Relaxed structures: TaNb2W8

Films of TaNb2W8 with (001) faces were cut to different thicknesses. Each has the bulk's composition, and bare surfaces. Indices refer to the conventional cell of the ordered crystal (C2/m). The in-plane lattice was held at the bulk's, and all atoms relaxed.

TaNb2W8 (C2/m), relaxed in r2SCAN+SOC:
{"group": "C2/m", "cell": {"a": 16.332, "b": 3.193, "c": 7.161, "beta": 105.2}, "sites": [["Nb", "4i", 0.2271, 0.5, 0.6391], ["Ta", "2a", 0, 0, 0], ["W", "4i", 0.0456, 0.5, 0.7234], ["W", "4i", 0.0891, 0, 0.4518], ["W", "4i", 0.1362, 0.5, 0.1802], ["W", "4i", 0.1807, 0, 0.9103]]}

The (001) surface of TaNb2W8 (C2/m), 6.9 Å film, relaxed in r2SCAN:
11
Lattice="3.193 0 0 -1.5965 8.1647 0 0 0 19.2095" pbc="T T F"
W 1.596 5.744 6.712
Nb 1.596 2.502 7.217
W 0 7.505 7.685
W 0 4.384 8.333
W 0 1.242 8.944
Ta 1.596 6.293 9.605
W 1.596 3.179 10.265
W 1.596 0.037 10.877
W 0 5.08 11.525
Nb 0 1.919 11.992
W 1.596 6.842 12.497

The (001) surface of TaNb2W8 (C2/m), 6.9 Å film, relaxed in PBEsol:
11
Lattice="3.1765 0 0 -1.5882 8.121 0 0 0 19.2095" pbc="T T F"
W 1.588 5.703 6.733
Nb 1.588 2.505 7.218
W 0 7.477 7.693
W 0 4.358 8.35
W 0 1.234 8.942
Ta 1.588 6.259 9.605
W 1.588 3.163 10.267
W 1.588 0.039 10.86
W 0 5.041 11.517
Nb 0 1.892 11.991
W 1.588 6.815 12.476

The (001) surface of TaNb2W8 (C2/m), 6.9 Å film, relaxed in r2SCAN+SOC:
11
Lattice="3.1934 0 0 -1.5967 8.166 0 0 0 19.2095" pbc="T T F"
W 1.597 5.736 6.709
Nb 1.597 2.51 7.209
W 0 7.51 7.688
W 0 4.385 8.338
W 0 1.248 8.943
Ta 1.597 6.294 9.605
W 1.597 3.173 10.267
W 1.597 0.036 10.872
W 0 5.078 11.522
Nb 0 1.911 12
W 1.597 6.851 12.501

The (001) surface of TaNb2W8 (C2/m), 13.7 Å film, relaxed in r2SCAN+SOC:
22
Lattice="3.1934 0 0 -1.5967 8.166 0 0 0 26.0764" pbc="T T F"
W 1.597 5.744 6.674
Nb 1.597 2.538 7.167
W 0 7.505 7.675
W 0 4.406 8.33
W 0 1.252 8.93
Ta 1.597 6.3 9.61
W 1.597 3.177 10.209
W 1.597 0.031 10.832
W 0 5.034 11.503
Nb 0 1.903 12.072
W 1.597 6.903 12.711
W 1.597 3.812 13.365
Nb 1.597 0.646 14.004
W 0 5.681 14.574
W 0 2.518 15.244
W 1.597 7.538 15.867
Ta 1.597 4.415 16.467
W 1.597 1.297 17.146
W 0 6.309 17.746
W 0 3.21 18.402
Nb 0 0.011 18.91
W 1.597 4.971 19.403

The (001) surface of TaNb2W8 (C2/m), 20.6 Å film, relaxed in r2SCAN:
33
Lattice="3.193 0 0 -1.5965 8.1647 0 0 0 32.9432" pbc="T T F"
W 1.596 5.75 6.658
Nb 1.596 2.528 7.159
W 0 7.496 7.654
W 0 4.406 8.313
W 0 1.251 8.909
Ta 1.596 6.301 9.595
W 1.596 3.18 10.193
W 1.596 0.034 10.814
W 0 5.038 11.486
Nb 0 1.909 12.044
W 1.596 6.905 12.695
W 1.596 3.814 13.352
Nb 1.596 0.646 13.974
W 0 5.688 14.562
W 0 2.535 15.223
W 1.596 7.537 15.857
Ta 1.596 4.421 16.472
W 1.596 1.304 17.087
W 0 6.306 17.72
W 0 3.153 18.382
Nb 0 0.031 18.97
W 1.596 5.027 19.591
W 1.596 1.936 20.248
Nb 0 6.933 20.899
W 0 3.803 21.457
W 0 0.642 22.129
W 1.596 5.661 22.751
Ta 1.596 2.54 23.349
W 0 7.59 24.034
W 0 4.435 24.63
W 0 1.346 25.289
Nb 1.596 6.313 25.784
W 1.596 3.091 26.285

The (001) surface of TaNb2W8 (C2/m), 20.6 Å film, relaxed in PBEsol:
33
Lattice="3.1765 0 0 -1.5882 8.121 0 0 0 32.9432" pbc="T T F"
W 1.588 5.703 6.718
Nb 1.588 2.513 7.204
W 0 7.46 7.707
W 0 4.378 8.368
W 0 1.241 8.951
Ta 1.588 6.265 9.633
W 1.588 3.156 10.232
W 1.588 0.035 10.848
W 0 5.01 11.516
Nb 0 1.895 12.077
W 1.588 6.87 12.719
W 1.588 3.788 13.368
Nb 1.588 0.642 13.986
W 0 5.655 14.574
W 0 2.519 15.231
W 1.588 7.5 15.857
Ta 1.588 4.397 16.472
W 1.588 1.294 17.086
W 0 6.275 17.713
W 0 3.139 18.369
Nb 0 0.031 18.957
W 1.588 5.006 19.575
W 1.588 1.924 20.224
Nb 0 6.899 20.867
W 0 3.784 21.427
W 0 0.638 22.095
W 1.588 5.638 22.711
Ta 1.588 2.529 23.311
W 0 7.553 23.992
W 0 4.416 24.575
W 0 1.334 25.236
Nb 1.588 6.281 25.74
W 1.588 3.091 26.225

The (001) surface of TaNb2W8 (C2/m), 20.6 Å film, relaxed in r2SCAN+SOC:
33
Lattice="3.1934 0 0 -1.5967 8.166 0 0 0 32.9432" pbc="T T F"
W 1.597 5.742 6.656
Nb 1.597 2.537 7.149
W 0 7.507 7.656
W 0 4.409 8.313
W 0 1.257 8.908
Ta 1.597 6.304 9.59
W 1.597 3.181 10.191
W 1.597 0.035 10.811
W 0 5.04 11.483
Nb 0 1.91 12.046
W 1.597 6.907 12.692
W 1.597 3.815 13.352
Nb 1.597 0.646 13.973
W 0 5.688 14.561
W 0 2.535 15.224
W 1.597 7.54 15.855
Ta 1.597 4.421 16.472
W 1.597 1.303 17.088
W 0 6.307 17.719
W 0 3.155 18.382
Nb 0 0.031 18.97
W 1.597 5.027 19.591
W 1.597 1.936 20.251
Nb 0 6.933 20.897
W 0 3.803 21.46
W 0 0.642 22.133
W 1.597 5.662 22.752
Ta 1.597 2.538 23.353
W 0 7.586 24.035
W 0 4.434 24.631
W 0 1.336 25.287
Nb 1.597 6.305 25.794
W 1.597 3.1 26.288
